Crystal record: Ag2FeInO4 (C2/m)

Ag2FeInO4 was derived from Cu2CrGaO4 (P-3m1) by replacing Ga by In, then replacing Cu by Ag, then replacing Cr by Fe.

Method
PBEsol: plane-wave DFT (our DFT code), gave the structure
rev-vdW-DF2+U: plane-wave DFT (VASP; U = 3 eV on Cr d, U = 5.3 eV on Fe d), at the PBEsol geometry
MACE-MPA-0: machine-learned potential, relaxed for itself

Computing times, on virtual CPUs of a shared AMD EPYC server
Method | k-points | One run
PBEsol (our DFT code) | 10×6×3 | 2.1 min on 2 CPUs
rev-vdW-DF2+U (VASP) | 10×6×3 | not given
r2SCAN (our DFT code) | 10×6×3 | 1.8 min on 2 CPUs
HSE06 (our DFT code) | 10×6×3 | 1.9 min on 16 CPUs
HISS (our DFT code) | 10×6×3 | 76 s on 16 CPUs
MACE-MPA-0 | n/a | under 1 s on 1 CPU
PBEsol+DMFT (w2dynamics) | 12×12×4 | not given
One run is the wall time to compute the 16-atom cell from scratch, at fixed geometry with those k-points, plus any analysis of its bands, orbitals and charges, which differs between methods. DMFT's k-points and times are for primitive cells, which can have fewer atoms, and one run covers its bands and all the iterations of its loop.

The relaxed crystal lies within 0.1 Å of the higher symmetry P-3m1. In a test of crystals so near a higher symmetry, about one in twenty had stopped over 1 meV per atom short of its minimum. Bulk Ag2FeInO4 was computed with one antiparallel order, which can lower its symmetry. At its relaxed geometry under PBEsol, the parallel order ends about 185 meV per magnetic atom higher, and no other order was tried.

Structure
The crystal is monoclinic (C2/m). Its 16-atom cell in extended XYZ format, in Å:
16
Lattice="3.125 0 0 0 5.5124 0.005 0 0.0097 12.4" pbc="T T T"
O 0 1.826 1.144
O 1.562 0.94 11.259
O 0 1.861 5.26
O 1.562 0.905 7.143
O 1.562 4.582 1.146
O 0 3.696 11.261
O 1.562 4.617 5.262
O 0 3.661 7.145
Fe 0 0.005 6.2
Fe 1.562 2.761 6.203
Ag 0 1.84 3.212
Ag 1.562 0.926 9.19
Ag 1.562 4.596 3.215
Ag 0 3.682 9.193
In 0 0 0
In 1.562 2.756 0.003

Stability
At 0 K, PBEsol finds no imaginary vibration at the zone centre.

Properties
Property | Method and value
Band gap (eV) | PBEsol gives 0.00, rev-vdW-DF2+U gives 0.83
Formation energy (eV/atom) | PBEsol gives −0.909
Volume per atom (Å³) | PBEsol gives 13.35, MACE-MPA-0 gives 14.16
Bulk modulus (GPa) | MACE-MPA-0 gives 115
Shear modulus (GPa) | MACE-MPA-0 gives 37

It has no band gap in PBEsol. r2SCAN in our DFT code disagrees on the formation energy, giving −1.149 eV/atom. Dynamical mean-field theory (PBEsol+DMFT in w2dynamics; U = 7.2 eV and J = 0.82 eV on Fe d; a static U of 8 eV on O p) describes the paramagnet at 600 K. Such results depend on U and J, and a gap is typically 0.6 eV off. The paramagnet is an insulator, whose states are 19% Fe d just below the gap and 0% just above. It has a gap of about 1.4 eV and unscreened d moments of up to 4.7 μB.